Magnetic moments of YVGe3 (Cmmm)

The starting structure is that of TbNiGe3 (Cmmm), with Ni replaced by V, and Tb replaced by Y.

Method
VASP relaxed the atoms and the lattice in PBE, with PBE PAW potentials (V_pv, Ge_d, Y_sv), a 520 eV cutoff, Gaussian smearing of 0.1 eV and 5×5×2 k-points along the computed cell's own vectors. The spins are collinear and spin–orbit coupling is left out, so no moment has an orbital part. An atom's moment is the part within a sphere round it, so the atoms' moments needn't add up to the cell's. In a test, such moments on V to Ni lay typically 0.2 to 0.4 μB from measured ordered moments. In a test, a search of spin orders like the one below ended with antiparallel spins for three in four known antiferromagnets, and with parallel ones for seven in eight ferromagnets.

Computing times, on virtual CPUs of a shared server
Method | k-points | Work | Runs | Total CPU time
PBE (VASP) | 5×5×2 | 1 cell of 20 atoms, relaxed | 11 | 13 h
A total includes any relaxation, mostly from another method's geometry, and further runs for band edges, spin states, other properties or references, whose cells and meshes can differ.

A machine-learned potential finds that the relaxed structure, once disturbed, distorts and gains about 14 meV per atom or more. The PBE formation energy is against the pure elements, each relaxed by the same method, and has no fitted corrections. In a test on known compounds, such values lay typically 0.05 eV per atom from measured enthalpies, and over 0.18 in one case of ten. It doesn't show whether the crystal is stable against other compounds.

Structure
The crystal is orthorhombic (Cmmm). Its 20-atom cell in POSCAR format:
YVGe3
1.0
-4.0196 0 -4.1134
-4.0196 0 4.1134
-2.0098 12.003 0
V Ge Y
4 12 4
Direct
0.6936 0.6936 0.2258
0.8064 0.8064 0.7742
0.1936 0.1936 0.2258
0.3064 0.3064 0.7742
0.6416 0.6416 0.4336
0.8584 0.8584 0.5664
0.4731 0.9731 0.1077
0.5269 0.0269 0.8923
0.5263 0.5263 0.8946
0.9737 0.9737 0.1054
0.1416 0.1416 0.4336
0.3584 0.3584 0.5664
0.9731 0.4731 0.1077
0.0269 0.5269 0.8923
0.0263 0.0263 0.8946
0.4737 0.4737 0.1054
0.3385 0.8385 0.6461
0.6615 0.1615 0.3539
0.8385 0.3385 0.6461
0.1615 0.6615 0.3539

Spin moments in μB, in the same order of atoms:
PBE: 1.05 −1.05 −1.05 1.05 −0.01 0.01 0.00 0.00 0.00 0.00 0.01 −0.01 0.00 0.00 0.00 0.00 0.00 0.00 0.00 0.00

Results
Property | Method and value
Net spin moment of the 20-atom cell | PBE gives 0.00 μB
Formation energy | PBE gives −0.260 eV/atom
Volume | PBE gives 19.85 Å³ per atom

In PBE the state given has antiparallel spins that cancel, and no gap or one of under 0.1 eV. Its spins started with sizes of 2.5 μB on V. The cell was doubled to hold this order. The crystal was first relaxed from a start with parallel spins, and two other patterns of signs were then tried at that geometry. The lower lay 17 meV per atom of V below the first state, so it was relaxed in its turn and is the one given. The first had no atom with a moment of 0.1 μB or more, with a net moment of 0.00 μB for this cell. An order that wasn't tried may lie lower. The relaxation kept the symmetry of the atoms and their starting spins. Any distortions of under 0.02 Å were then averaged out.